Sm2Mn17C3 (R-3m)

The starting structure is that of Gd2Mn17C3 (R-3m), with Gd replaced by Sm.

Method
VASP relaxed the atoms and the lattice in PBE, with PBE PAW potentials (C, Mn_pv, Sm_3), a 520 eV cutoff, Gaussian smearing of 0.1 eV and 4×4×4 k-points along the computed cell's own vectors. The spins are collinear and spin–orbit coupling is left out, so no moment has an orbital part. An atom's moment is the part within a sphere round it, so the atoms' moments needn't add up to the cell's. In a test, such moments on V to Ni lay typically 0.2 to 0.4 μB from measured ordered moments. In a test, a search of spin orders like the one below ended with antiparallel spins for three in four known antiferromagnets, and with parallel ones for seven in eight ferromagnets.

Computing times, on virtual CPUs of a shared Intel Xeon server
Method | k-points | Work | Runs | Total CPU time
PBE (VASP) | 4×4×4 | 1 cell of 22 atoms, relaxed | 8 | 21 h
A total includes any relaxation, mostly from another method's geometry, and further runs for band edges, spin states, other properties or references, whose cells and meshes can differ.

The 4f electrons of Sm are frozen in the core, as in Sm³⁺, so no computed moment includes theirs. By Hund's rules the free ion has 0.71 μB, from spin and orbit together, and a crystal's field can lower that. The PBE formation energy is against the pure elements, each relaxed by the same method, and has no fitted corrections. In a test on known compounds, such values lay typically 0.05 eV per atom from measured enthalpies, and over 0.18 in one case of ten. It doesn't show whether the crystal is stable against other compounds.

Structure
The crystal is trigonal (R-3m). Its 22-atom cell in fractional coordinates:
a, b, c = 6.494, 6.494, 6.494 Å; α, β, γ = 83.21°, 83.21°, 83.21°
C 0.5 0.5 0
C 0.5 0 0.5
C 0 0.5 0.5
Mn 0 0 0.5
Mn 0 0.5 0
Mn 0.5 0 0
Mn 0.28 0.72 0
Mn 0.72 0 0.28
Mn 0 0.28 0.72
Mn 0.28 0 0.72
Mn 0 0.72 0.28
Mn 0.72 0.28 0
Mn 0.3369 0.3369 0.869
Mn 0.3369 0.869 0.3369
Mn 0.869 0.3369 0.3369
Mn 0.6631 0.6631 0.131
Mn 0.6631 0.131 0.6631
Mn 0.131 0.6631 0.6631
Mn 0.9072 0.9072 0.9072
Mn 0.0928 0.0928 0.0928
Sm 0.6479 0.6479 0.6479
Sm 0.3521 0.3521 0.3521

Spin moments in μB, without the 4f electrons of Sm, in the same order of atoms:
PBE: −0.08 −0.08 −0.08 −1.58 −1.58 −1.58 0.25 0.25 0.25 0.25 0.25 0.25 1.92 1.92 1.92 1.92 1.92 1.92 −1.63 −1.64 −0.04 −0.04

Results
Property | Method and value
Net spin moment of the 22-atom cell, without the 4f electrons of Sm | PBE gives 4.59 μB
Formation energy | PBE gives −0.065 eV/atom
Volume | PBE gives 12.20 Å³ per atom

In PBE the state given has antiparallel spins that don't cancel, and no gap or one of under 0.1 eV. Its spins started with sizes of 4 μB on some of the Mn. The crystal was first relaxed from a start with parallel spins, and two other patterns of signs were then tried at that geometry. The lower lay 11 meV per atom of Mn below the first state, so it was relaxed in its turn and is the one given. The first had antiparallel spins that don't cancel, with a net moment of 8.52 μB for this cell. An order that wasn't tried may lie lower. The relaxation kept the symmetry of the atoms and their starting spins. Any distortions of under 0.02 Å were then averaged out.